Relaxed structures: BaSi2

In BaSi2, every Ba atom was replaced by Ca or Sr. Each began in the structure of BaSi2, and the atoms and the lattice relaxed within its symmetry.

CaSi2 (Pnma), relaxed in PBEsol (VASP):
{"group": "Pnma", "cell": {"a": 8.129, "b": 6.061, "c": 10.494}, "sites": [["Ca", "4c", 0.0173, 0.25, 0.6945], ["Ca", "4c", 0.1574, 0.75, 0.9016], ["Si", "4c", 0.0623, 0.75, 0.5906], ["Si", "4c", 0.1969, 0.25, 0.9499], ["Si", "8d", 0.1907, 0.0507, 0.1465]]}

CaSi2 (Pnma), held on the lattice of BaSi2, relaxed in PBEsol (VASP):
{"group": "Pnma", "cell": {"a": 8.873, "b": 6.652, "c": 11.4}, "sites": [["Ca", "4c", 0.011, 0.25, 0.6975], ["Ca", "4c", 0.1207, 0.75, 0.9242], ["Si", "4c", 0.0746, 0.75, 0.5807], ["Si", "4c", 0.204, 0.25, 0.9532], ["Si", "8d", 0.1995, 0.0659, 0.1406]]}
